Relaxed structures: TaWSi4

In TaWSi4, a fraction x of the Ta atoms was replaced by Nb. Every composition used one cell of 12 atoms with 2 of these sites, and the atoms and the lattice relaxed.

TaWSi4 (P-1), relaxed in r2SCAN (our DFT code):
{"group": "P-1", "cell": {"a": 3.238, "b": 4.593, "c": 6.485, "alpha": 110.6, "beta": 90.02, "gamma": 110.64}, "sites": [["Si", "2i", 0.3338, 0.6675, 0.1633], ["Si", "2i", 0.3339, 0.6675, 0.6713], ["Ta", "1b", 0, 0, 0.5], ["W", "1a", 0, 0, 0]]}

TaWSi4 (P-1), relaxed in PBEsol (our DFT code):
{"group": "P-1", "cell": {"a": 3.227, "b": 4.593, "c": 6.465, "alpha": 69.44, "beta": 89.98, "gamma": 69.44}, "sites": [["Si", "2i", 0.3334, 0.333, 0.6709], ["Si", "2i", 0.3336, 0.3328, 0.1635], ["Ta", "1b", 0, 0, 0.5], ["W", "1a", 0, 0, 0]]}

TaWSi4 (P-1), relaxed in LDA (SIESTA):
{"group": "P-1", "cell": {"a": 3.208, "b": 4.566, "c": 6.429, "alpha": 110.57, "beta": 90.02, "gamma": 110.56}, "sites": [["Si", "2i", 0.3335, 0.6668, 0.6701], ["Si", "2i", 0.3337, 0.6673, 0.1641], ["Ta", "1b", 0, 0, 0.5], ["W", "1a", 0, 0, 0]]}

TaNbW2Si8 (P-1), relaxed in PBEsol (our DFT code):
{"group": "P-1", "cell": {"a": 4.596, "b": 6.453, "c": 6.488, "alpha": 104.41, "beta": 100.61, "gamma": 110.55}, "sites": [["Nb", "1f", 0.5, 0, 0.5], ["Si", "2i", 0.0035, 0.919, 0.671], ["Si", "2i", 0.0038, 0.4185, 0.671], ["Si", "2i", 0.4964, 0.1648, 0.1637], ["Si", "2i", 0.4964, 0.6653, 0.1636], ["Ta", "1h", 0.5, 0.5, 0.5], ["W", "2i", 0.0002, 0.2501, 0.0002]]}

TaNbW2Si8 (P-1), relaxed in LDA (SIESTA):
{"group": "P-1", "cell": {"a": 4.571, "b": 6.418, "c": 6.453, "alpha": 104.41, "beta": 100.59, "gamma": 110.55}, "sites": [["Nb", "1f", 0.5, 0, 0.5], ["Si", "2i", 0.0029, 0.9185, 0.6705], ["Si", "2i", 0.0035, 0.4184, 0.6704], ["Si", "2i", 0.4968, 0.1652, 0.1642], ["Si", "2i", 0.4969, 0.6654, 0.1641], ["Ta", "1h", 0.5, 0.5, 0.5], ["W", "2i", 0.0001, 0.2501, 0.0001]]}

NbWSi4 (P-1), relaxed in r2SCAN (our DFT code):
{"group": "P-1", "cell": {"a": 3.24, "b": 4.602, "c": 6.493, "alpha": 110.56, "beta": 90.02, "gamma": 110.61}, "sites": [["Nb", "1b", 0, 0, 0.5], ["Si", "2i", 0.3337, 0.6674, 0.1634], ["Si", "2i", 0.3343, 0.6683, 0.672], ["W", "1a", 0, 0, 0]]}

NbWSi4 (P-1), relaxed in PBEsol (our DFT code):
{"group": "P-1", "cell": {"a": 3.227, "b": 4.599, "c": 6.468, "alpha": 69.48, "beta": 89.99, "gamma": 69.47}, "sites": [["Nb", "1b", 0, 0, 0.5], ["Si", "2i", 0.3336, 0.3327, 0.1639], ["Si", "2i", 0.3337, 0.3324, 0.6711], ["W", "1a", 0, 0, 0]]}
